Relaxed structures: CdZnCl4

In a sheet of CdZnCl4, every Cl atom was replaced by F, Br or I. Each began in the structure of CdZnCl4, and the atoms and the in-plane lattice relaxed within its symmetry.

A sheet of CdZnF4, relaxed in PBE (GPAW):
6
Lattice="5.8276 0 0 0 3.3391 0 0 0 15.318" pbc="T T F"
F 1.789 0 6.649
F 4.963 1.67 6.675
Zn 0 0 7.659
Cd 2.914 1.67 7.659
F 0.864 1.67 8.643
F 4.039 0 8.669

A sheet of CdZnBr4, relaxed in PBE (GPAW):
6
Lattice="6.8341 0 0 0 3.9225 0 0 0 16.0134" pbc="T T F"
Br 2.156 0 6.462
Br 5.781 1.961 6.507
Zn 0 0 8.007
Cd 3.417 1.961 8.007
Br 1.053 1.961 9.506
Br 4.678 0 9.551

A sheet of CdZnI4, relaxed in PBE (GPAW):
6
Lattice="7.3223 0 0 0 4.2104 0 0 0 16.2784" pbc="T T F"
I 2.334 0 6.446
I 6.176 2.105 6.491
Zn 0 0 8.139
Cd 3.661 2.105 8.139
I 4.988 0 9.832
I 1.146 2.105 9.787

A sheet of CdZnBr4, held on the lattice of CdZnCl4, relaxed in PBE (GPAW):
6
Lattice="6.5156 0 0 0 3.7377 0 0 0 15.8705" pbc="T T F"
Br 2.069 0 6.294
Br 5.51 1.869 6.374
Zn 0 0 7.935
Cd 3.258 1.869 7.935
Br 1.006 1.869 9.497
Br 4.446 0 9.576
